Relaxed structures: TlAlF4

In TlAlF4, one F atom in 16 (1-fold site) was replaced by O or S. All runs used one cell of 24 atoms, in which the atoms and the lattice relaxed.

TlAlF4 (I4/mcm), relaxed in PBEsol (GPAW) (doubtful):
{"group": "I4/mcm", "cell": {"a": 5.068, "c": 12.597}, "sites": [["Al", "4c", 0, 0, 0], ["F", "8f", 0, 0, 0.1419], ["F", "8h", 0.1954, 0.3046, 0.5], ["Tl", "4b", 0, 0.5, 0.25]]}

O substituting for F (1-fold site) in TlAlF4 (I4/mcm), 1 in 16, spin-polarized, relaxed in PBEsol (GPAW):
24
Lattice="-0.0379 0 -7.152 -7.153 0 -0.0379 0.019 6.3433 3.576" pbc="T T T"
F -1.833 0.02 -6.751
F -6.791 0.004 -5.395
F -3.998 0.014 -5.383
Tl -5.205 3.233 -5.129
F -1.805 0.011 -3.98
Al -0.019 0.021 -3.576
F -3.595 1.785 -3.595
F -0.019 1.812 -3.576
F -3.595 4.576 -3.595
F -0.019 4.574 -3.576
F -5.386 0.011 -3.21
Tl -1.986 3.233 -2.061
F -3.192 0.014 -1.807
F -0.4 0.004 -1.795
Tl -5.673 2.942 -1.448
F -5.358 0.02 -0.439
Al -3.576 0.017 -0.019
Al 0 0.026 0
F -3.576 1.81 -0.019
O 0 1.889 0
F -3.576 4.544 -0.019
F 0 4.57 0
Al -3.576 6.33 -0.019
Tl -1.48 2.942 1.41

S substituting for F (1-fold site) in TlAlF4 (I4/mcm), 1 in 16, spin-polarized, relaxed in PBEsol (GPAW) (doubtful):
24
Lattice="0.0155 0 -7.1656 -7.1554 0 0.0155 -0.0078 6.6454 3.5828" pbc="T T T"
Tl -5.454 3.258 -5.095
F -1.786 0.04 -3.957
Al -3.57 0.008 -3.575
Al 0.008 0.014 -3.583
F -3.57 1.809 -3.575
F 0.008 1.818 -3.583
F 0.008 4.724 -3.583
F -3.57 4.825 -3.575
Al 0.008 6.515 -3.583
Al -3.57 6.616 -3.575
F -5.353 0.04 -3.193
F -1.777 6.552 -3.19
Tl -1.686 3.258 -2.055
F -6.763 6.613 -1.787
F -3.957 6.639 -1.784
Tl -5.097 3.379 -1.627
F -3.578 1.774 0.008
S 0 2.222 0
F -3.578 4.842 0.008
F 0 4.906 0
Tl -2.058 3.379 1.642
F -3.198 6.639 1.799
F -0.392 6.613 1.803
F -5.378 6.552 3.206
